Pd2ZnSi (F-43m)

This crystal was derived from Pd2ZnGe (F-43m; itself made from Li2ZnGe by substitution) by replacing Ge by Si.

We optimised the atoms and lattice with plane-wave PBEsol in VASP, keeping the symmetry. We then ran r2SCAN (VASP) on the result. For comparison we relaxed it with the machine-learned potential SevenNet-0 and PBE (GPAW).

Computing times, on virtual CPUs of a shared server
Method | k-points | One run
PBEsol (VASP) | 10×10×10 | not given
PBE (GPAW) | 10×10×10 | 2.6 min on 2 CPUs
r2SCAN (VASP) | 10×10×10 | not given
SevenNet-0 | n/a | under 1 s on 1 CPU
One run is the wall time to compute the 4-atom cell from scratch, at fixed geometry with those k-points, plus any analysis of its bands, orbitals and charges, which differs between methods.

A machine-learned potential finds that this structure, once disturbed, distorts and gains at least 339 meV per atom. The density of states is a broadened average over interpolated bands, and can be 20% or more from the value at the Fermi level itself. The Fermi velocity is from interpolated bands, which at times puts it 10 to 20% too low.

Cubic, F-43m (No. 216), with a = 6.078 Å
Zn 4d (1/4, 1/4, 3/4)
Si 4b (0, 0, 1/2)
Pd 4c (1/4, 1/4, 1/4), 4a (0, 0, 0)

At 0 K, PBEsol finds it unstable against strain.

Formation energy (eV/atom): PBEsol gives −0.253, SevenNet-0 gives −0.306, PBE gives −0.202
Volume per atom (Å³): PBEsol gives 14.03, SevenNet-0 gives 14.60, PBE gives 14.71
Density of states at E_F (states/eV per atom): PBEsol gives 0.45, r2SCAN gives 0.40, PBE gives 0.49
Highest phonon at Γ (cm⁻¹): PBEsol gives 214, SevenNet-0 gives 179
Mean Fermi velocity (10⁵ m/s): PBEsol gives 7.0, r2SCAN gives 7.9, PBE gives 6.4

It has no band gap in PBEsol, and the states at the Fermi level are mainly Pd d.